Computed properties of PbH3Cl (Cmc21)

PbH3Cl was modelled from CH3Cl (Cmc21) by replacing C by Si, then replacing Si by Pb.

Structure relaxed by HSE06+D3 in the program VASP. Relaxed separately: r2SCAN+D3(BJ) (our DFT code) and the machine-learned potential PET-OMat-S+D3(BJ).

Computing times, on virtual CPUs of a shared AMD EPYC server
Method | k-points | One run
HSE06+D3 (VASP) | 3×3×2 | not given
r2SCAN+D3(BJ) (our DFT code) | 5×5×3 | 28 s on 1 CPU
r2SCAN+rVV10 (VASP) | 5×5×3 | not given
TASK (VASP) | 5×5×3 | not given
DD-RSH-CAM (VASP) | 3×3×2 | not given
HSE06+BSE (VASP) | 7×7×4 | not given
PET-OMat-S+D3(BJ) | n/a | under 1 s on 1 CPU
One run is the wall time to compute the 10-atom cell from scratch, at fixed geometry with those k-points, plus any analysis of its bands, orbitals and charges, which differs between methods. One run of DD-RSH-CAM (VASP) leaves out the run for its permittivity. Semilocal runs correct the energies, forces and stresses of HSE06+D3 (VASP) for a coarse k-mesh, and a single run's time leaves them out. The time of a method with +BSE in its name includes its semilocal bands and screening, but not the run whose gap it borrows.

Spin-orbit coupling is left out of the properties listed below, though the crystal holds Pb. HSE06+D3 (VASP): In tests on layered crystals, this functional mostly had a layer's own lattice within 1%, but put the layers 2 to 3% too far apart. The HSE06+D3 k-mesh is coarse, which can put its gap about 0.05 eV off.

data_PbH3Cl
_symmetry_space_group_name_H-M 'Cmc21'
_symmetry_Int_Tables_number 36
_cell_length_a 7.837
_cell_length_b 5.662
_cell_length_c 8.584
_cell_angle_alpha 90
_cell_angle_beta 90
_cell_angle_gamma 90
loop_
_atom_site_label
_atom_site_fract_x
_atom_site_fract_y
_atom_site_fract_z
H1 0 0.7324 0.1669
H2 0.3099 0.123 0.4747
Pb1 0 0.4897 0.0447
Cl1 0 0.1906 0.2913

At 0 K, rVV10 in the program Quantum ESPRESSO finds no imaginary vibration at the zone centre. In r2SCAN+D3(BJ) it is unstable against its elements.

Property | HSE06+D3 | r2SCAN+D3(BJ) | PET-OMat-S+D3(BJ)
Band gap (eV) | 4.86 | 3.91 | n/a
Formation energy (eV/atom) | n/a | 0.032 | 0.027
Volume per atom (Å³) | 19.04 | 18.04 | 17.64
Bulk modulus (GPa) | n/a | n/a | 11
Harmonic-mean electron mass (m_e) | 0.436 | 0.422 | n/a
Harmonic-mean hole mass (m_e) | 1.65 | 1.50 | n/a

In HSE06+D3 the gap is indirect. TASK in the program VASP disagrees on the harmonic-mean electron mass, giving 0.636 m_e. The hybrid DD-RSH-CAM in the program VASP disagrees on the band gap, giving 6.35 eV. Excitons were added by the Bethe-Salpeter equation (HSE06+BSE, in VASP), on PBEsol bands moved rigidly to the gap of HSE06+D3. In tests, such excitons' binding energies lay up to 35% above those of published calculations. The ions are held still. In a polar crystal their screening weakens the real binding, at times severalfold if it is well under 1 eV. The equation's k-mesh and limited bands can put its refractive index 5% off, or 10% near the absorption edge. HSE06's gap is often 1 to 3 eV too narrow in a wide-gap crystal, and about 1 eV in a thin film, which puts the excitons too low by as much, and an index up to 15% too high. In HSE06+BSE, the lowest direct exciton's binding energy is 0.56 eV, the lowest bright exciton's energy is 4.49 eV and the mean refractive index at 589 nm is 2.05. The binding energy counts from the smallest direct gap, and that exciton is dark or weak.